Relaxed structures: Ge5Si5C4

Hydrostatic pressure was applied to Ge5Si5C4. The atoms and the lattice relaxed at each pressure.

Ge5Si5C4 (R3m), relaxed in PBEsol (VASP):
{"group": "R3m", "cell": {"a": 3.381, "c": 63.336}, "sites": [["C", "3a", 0, 0, 0.2126], ["C", "3a", 0, 0, 0.6434], ["C", "3a", 0, 0, 0.7556], ["C", "3a", 0, 0, 0.7805], ["Ge", "3a", 0, 0, 0.1807], ["Ge", "3a", 0, 0, 0.3202], ["Ge", "3a", 0, 0, 0.4581], ["Ge", "3a", 0, 0, 0.6122], ["Ge", "3a", 0, 0, 0.9248], ["Si", "3a", 0, 0, 0.042], ["Si", "3a", 0, 0, 0.0789], ["Si", "3a", 0, 0, 0.3581], ["Si", "3a", 0, 0, 0.4957], ["Si", "3a", 0, 0, 0.8872]]}

Ge5Si5C4 (R3m), at 2 GPa, relaxed in r2SCAN (VASP):
{"group": "R3m", "cell": {"a": 3.418, "c": 62.252}, "sites": [["C", "3a", 0, 0, 0.213], ["C", "3a", 0, 0, 0.6431], ["C", "3a", 0, 0, 0.7551], ["C", "3a", 0, 0, 0.7807], ["Ge", "3a", 0, 0, 0.1806], ["Ge", "3a", 0, 0, 0.32], ["Ge", "3a", 0, 0, 0.4583], ["Ge", "3a", 0, 0, 0.6115], ["Ge", "3a", 0, 0, 0.9257], ["Si", "3a", 0, 0, 0.0411], ["Si", "3a", 0, 0, 0.0784], ["Si", "3a", 0, 0, 0.3582], ["Si", "3a", 0, 0, 0.4964], ["Si", "3a", 0, 0, 0.8879]]}

Ge5Si5C4 (R3m), at 2 GPa, relaxed in PBEsol (VASP):
{"group": "R3m", "cell": {"a": 3.352, "c": 63.23}, "sites": [["C", "3a", 0, 0, 0.2128], ["C", "3a", 0, 0, 0.6434], ["C", "3a", 0, 0, 0.7555], ["C", "3a", 0, 0, 0.7804], ["Ge", "3a", 0, 0, 0.181], ["Ge", "3a", 0, 0, 0.3203], ["Ge", "3a", 0, 0, 0.458], ["Ge", "3a", 0, 0, 0.6123], ["Ge", "3a", 0, 0, 0.9248], ["Si", "3a", 0, 0, 0.042], ["Si", "3a", 0, 0, 0.0788], ["Si", "3a", 0, 0, 0.3579], ["Si", "3a", 0, 0, 0.4954], ["Si", "3a", 0, 0, 0.8874]]}

Ge5Si5C4 (R3m), at 4 GPa, relaxed in r2SCAN (VASP):
{"group": "R3m", "cell": {"a": 3.375, "c": 62.451}, "sites": [["C", "3a", 0, 0, 0.2128], ["C", "3a", 0, 0, 0.6433], ["C", "3a", 0, 0, 0.7553], ["C", "3a", 0, 0, 0.7807], ["Ge", "3a", 0, 0, 0.1806], ["Ge", "3a", 0, 0, 0.3202], ["Ge", "3a", 0, 0, 0.4584], ["Ge", "3a", 0, 0, 0.6119], ["Ge", "3a", 0, 0, 0.9251], ["Si", "3a", 0, 0, 0.0416], ["Si", "3a", 0, 0, 0.0786], ["Si", "3a", 0, 0, 0.3581], ["Si", "3a", 0, 0, 0.4961], ["Si", "3a", 0, 0, 0.8875]]}

Ge5Si5C4 (R3m), at 4 GPa, relaxed in PBEsol (VASP):
{"group": "R3m", "cell": {"a": 3.286, "c": 63.95}, "sites": [["C", "3a", 0, 0, 0.213], ["C", "3a", 0, 0, 0.6433], ["C", "3a", 0, 0, 0.7556], ["C", "3a", 0, 0, 0.7803], ["Ge", "3a", 0, 0, 0.1815], ["Ge", "3a", 0, 0, 0.3201], ["Ge", "3a", 0, 0, 0.4579], ["Ge", "3a", 0, 0, 0.6127], ["Ge", "3a", 0, 0, 0.9243], ["Si", "3a", 0, 0, 0.0428], ["Si", "3a", 0, 0, 0.079], ["Si", "3a", 0, 0, 0.3572], ["Si", "3a", 0, 0, 0.4947], ["Si", "3a", 0, 0, 0.8875]]}

Ge5Si5C4 (R3m), at 6 GPa, relaxed in r2SCAN (VASP):
{"group": "R3m", "cell": {"a": 3.347, "c": 62.417}, "sites": [["C", "3a", 0, 0, 0.2127], ["C", "3a", 0, 0, 0.6433], ["C", "3a", 0, 0, 0.7553], ["C", "3a", 0, 0, 0.7808], ["Ge", "3a", 0, 0, 0.1806], ["Ge", "3a", 0, 0, 0.3202], ["Ge", "3a", 0, 0, 0.4585], ["Ge", "3a", 0, 0, 0.612], ["Ge", "3a", 0, 0, 0.9248], ["Si", "3a", 0, 0, 0.0418], ["Si", "3a", 0, 0, 0.0787], ["Si", "3a", 0, 0, 0.358], ["Si", "3a", 0, 0, 0.4959], ["Si", "3a", 0, 0, 0.8873]]}

Ge5Si5C4 (R3m), at 6 GPa, relaxed in PBEsol (VASP):
{"group": "R3m", "cell": {"a": 3.262, "c": 63.853}, "sites": [["C", "3a", 0, 0, 0.2196], ["C", "3a", 0, 0, 0.2442], ["C", "3a", 0, 0, 0.3569], ["C", "3a", 0, 0, 0.787], ["Ge", "3a", 0, 0, 0.0759], ["Ge", "3a", 0, 0, 0.3874], ["Ge", "3a", 0, 0, 0.542], ["Ge", "3a", 0, 0, 0.68], ["Ge", "3a", 0, 0, 0.8184], ["Si", "3a", 0, 0, 0.1126], ["Si", "3a", 0, 0, 0.5053], ["Si", "3a", 0, 0, 0.643], ["Si", "3a", 0, 0, 0.9208], ["Si", "3a", 0, 0, 0.9569]]}

Ge5Si5C4 (R3m), at 8 GPa, relaxed in r2SCAN (VASP):
{"group": "R3m", "cell": {"a": 3.327, "c": 62.272}, "sites": [["C", "3a", 0, 0, 0.2192], ["C", "3a", 0, 0, 0.2447], ["C", "3a", 0, 0, 0.3567], ["C", "3a", 0, 0, 0.7873], ["Ge", "3a", 0, 0, 0.0753], ["Ge", "3a", 0, 0, 0.388], ["Ge", "3a", 0, 0, 0.5415], ["Ge", "3a", 0, 0, 0.6798], ["Ge", "3a", 0, 0, 0.8193], ["Si", "3a", 0, 0, 0.1127], ["Si", "3a", 0, 0, 0.5041], ["Si", "3a", 0, 0, 0.6421], ["Si", "3a", 0, 0, 0.9212], ["Si", "3a", 0, 0, 0.9581]]}

Ge5Si5C4 (R3m), at 8 GPa, relaxed in PBEsol (VASP):
{"group": "R3m", "cell": {"a": 3.243, "c": 63.704}, "sites": [["C", "3a", 0, 0, 0.2196], ["C", "3a", 0, 0, 0.2442], ["C", "3a", 0, 0, 0.3569], ["C", "3a", 0, 0, 0.787], ["Ge", "3a", 0, 0, 0.076], ["Ge", "3a", 0, 0, 0.3874], ["Ge", "3a", 0, 0, 0.5419], ["Ge", "3a", 0, 0, 0.6801], ["Ge", "3a", 0, 0, 0.8183], ["Si", "3a", 0, 0, 0.1126], ["Si", "3a", 0, 0, 0.5054], ["Si", "3a", 0, 0, 0.6431], ["Si", "3a", 0, 0, 0.9208], ["Si", "3a", 0, 0, 0.9568]]}
